Cubic PuAu3C from first principles

This crystal was derived from PuRh3C (P4/mmm) by replacing Rh by Au.

Our DFT code relaxed the cell in PBEsol, with our DFT code's soft PAW datasets, plane waves to 420 eV, Gaussian smearing of 0.1 eV. A copy was also relaxed with the hybrid HSE06 (our DFT code).

Computing times, on virtual CPUs of a shared Intel Xeon server
Method | k-points | One run
PBEsol (our DFT code) | 9×9×9 | 53 s on 1 CPU
r2SCAN (our DFT code) | 9×9×9 | 1.8 min on 1 CPU
HSE06 (our DFT code) | 7×7×7 | 1.8 min on 8 CPUs
One run is the wall time to compute the 5-atom cell from scratch, at fixed geometry with those k-points, plus any analysis of its bands, orbitals and charges, which differs between methods.

A machine-learned potential finds that this structure, once disturbed, distorts and gains at least 254 meV per atom. The formation energy's elemental references include diamond-cubic C. In compounds of U, Np and Pu the orbital moment opposes the spin and is usually the larger, so a spin moment doesn't compare with a measured moment. Several 5f metals to which DFT gives moments, such as δ-Pu and UAl2, really have no magnetic order. Spin-orbit coupling is strong in a 5f shell, and a method leaves it out unless its name or settings say otherwise. Spin-orbit coupling splits 5f bands by about 1 eV, so the gaps, masses and densities of states of a method without it are rough. Energies that count from Pu use its fcc form with parallel spins, and not the stable α phase. PBEsol: Without a Hubbard U, the 5f levels lie too near the Fermi level, and PBEsol's volumes for magnetic 5f compounds are typically 4 to 5% below the measured ones. HSE06: A partly filled 5f shell can settle in one of several states, which need not be the lowest, nor the same in every cell. HSE06 tends to make a metal's bands too wide and its moments too large, so a GGA is often nearer to measurement. The density of states is a broadened average over interpolated bands, and can be 20% or more from the value at the Fermi level itself. Bulk PuAu3C was computed with parallel spins. At its relaxed geometry under PBEsol, the lower of two antiparallel starts ends about 20 meV per magnetic atom lower, so the moment, gap and stability given are not the ground state's.

The crystal is cubic (Pm-3m). Its primitive cell in POSCAR format:
PuAu3C
1.0
4.4514 0 0
0 4.4514 0
0 0 4.4514
C Au Pu
1 3 1
Direct
0.5 0.5 0.5
0.5 0 0.5
0 0.5 0.5
0.5 0.5 0
0 0 0

At 0 K, PBEsol finds it unstable against strain. In PBEsol it is unstable against its elements.

Formation energy (eV/atom): PBEsol gives 0.426
Spin moment per atom (μB): PBEsol gives 1.18, HSE06 gives 1.19
Volume per atom (Å³): PBEsol gives 17.64, HSE06 gives 18.18
Density of states at E_F (states/eV per atom): PBEsol gives 2.80, HSE06 gives 1.01

It has no band gap in PBEsol, and the states at the Fermi level are mainly Pu f. It has none in HSE06 either. VdW-DF2 in the program VASP disagrees on the volume per atom, giving 21.18 Å³.